Relaxed structures: NbOCl2Br

Hydrostatic pressure was applied to NbOCl2Br. The atoms and the lattice relaxed at each pressure.

NbOCl2Br (C2/m), at 2 GPa, relaxed in r2SCAN+D3(BJ):
{"group": "C2/m", "cell": {"a": 12.429, "b": 3.779, "c": 10.819, "beta": 120.15}, "sites": [["Br", "4i", 0.1466, 0.5, 0.6946], ["Cl", "4i", 0.1078, 0, 0.9515], ["Cl", "4i", 0.1161, 0, 0.4003], ["Nb", "4i", 0.1297, 0, 0.1982], ["O", "4i", 0.1142, 0.5, 0.174]]}

NbOCl2Br (C2/m), at 2 GPa, relaxed in rVV10:
{"group": "C2/m", "cell": {"a": 12.373, "b": 3.823, "c": 10.779, "beta": 119.66}, "sites": [["Br", "4i", 0.1426, 0.5, 0.6931], ["Cl", "4i", 0.1096, 0, 0.95], ["Cl", "4i", 0.1171, 0, 0.4048], ["Nb", "4i", 0.131, 0, 0.1994], ["O", "4i", 0.116, 0.5, 0.1765]]}

NbOCl2Br (C2/m), at 2 GPa, relaxed in HSE06+D3(BJ):
{"group": "C2/m", "cell": {"a": 12.315, "b": 3.751, "c": 10.713, "beta": 119.96}, "sites": [["Br", "4i", 0.1469, 0.5, 0.6951], ["Cl", "4i", 0.1085, 0, 0.9514], ["Cl", "4i", 0.1155, 0, 0.4009], ["Nb", "4i", 0.1293, 0, 0.1982], ["O", "4i", 0.1131, 0.5, 0.1732]]}

NbOCl2Br (C2/m), at 4 GPa, relaxed in r2SCAN+D3(BJ):
{"group": "C2/m", "cell": {"a": 12.068, "b": 3.763, "c": 10.549, "beta": 119.56}, "sites": [["Br", "4i", 0.1413, 0.5, 0.6921], ["Cl", "4i", 0.112, 0, 0.9496], ["Cl", "4i", 0.1178, 0, 0.407], ["Nb", "4i", 0.1303, 0, 0.1991], ["O", "4i", 0.1129, 0.5, 0.1729]]}

NbOCl2Br (C2/m), at 4 GPa, relaxed in rVV10:
{"group": "C2/m", "cell": {"a": 12.042, "b": 3.807, "c": 10.534, "beta": 119.17}, "sites": [["Br", "4i", 0.1378, 0.5, 0.6908], ["Cl", "4i", 0.1135, 0, 0.9483], ["Cl", "4i", 0.1188, 0, 0.4107], ["Nb", "4i", 0.1315, 0, 0.2001], ["O", "4i", 0.1147, 0.5, 0.1751]]}

NbOCl2Br (C2/m), at 4 GPa, relaxed in HSE06+D3(BJ):
{"group": "C2/m", "cell": {"a": 11.97, "b": 3.735, "c": 10.458, "beta": 119.47}, "sites": [["Br", "4i", 0.1415, 0.5, 0.6924], ["Cl", "4i", 0.1125, 0, 0.9496], ["Cl", "4i", 0.1174, 0, 0.4073], ["Nb", "4i", 0.1302, 0, 0.1992], ["O", "4i", 0.1119, 0.5, 0.1721]]}

NbOCl2Br (C2/m), at 8 GPa, relaxed in r2SCAN+D3(BJ):
{"group": "C2/m", "cell": {"a": 11.618, "b": 3.736, "c": 10.2, "beta": 118.86}, "sites": [["Br", "4i", 0.1348, 0.5, 0.6893], ["Cl", "4i", 0.1173, 0, 0.9472], ["Cl", "4i", 0.1202, 0, 0.4153], ["Nb", "4i", 0.1309, 0, 0.1999], ["O", "4i", 0.1102, 0.5, 0.1704]]}

NbOCl2Br (C2/m), at 8 GPa, relaxed in rVV10:
{"group": "C2/m", "cell": {"a": 11.619, "b": 3.779, "c": 10.207, "beta": 118.58}, "sites": [["Br", "4i", 0.1318, 0.5, 0.6882], ["Cl", "4i", 0.1187, 0, 0.946], ["Cl", "4i", 0.1212, 0, 0.4184], ["Nb", "4i", 0.1319, 0, 0.2005], ["O", "4i", 0.1118, 0.5, 0.1723]]}

NbOCl2Br (C2/m), at 8 GPa, relaxed in HSE06+D3(BJ):
{"group": "C2/m", "cell": {"a": 11.528, "b": 3.708, "c": 10.118, "beta": 118.83}, "sites": [["Br", "4i", 0.1347, 0.5, 0.6894], ["Cl", "4i", 0.1177, 0, 0.9471], ["Cl", "4i", 0.1199, 0, 0.4156], ["Nb", "4i", 0.1309, 0, 0.2], ["O", "4i", 0.1095, 0.5, 0.1694]]}
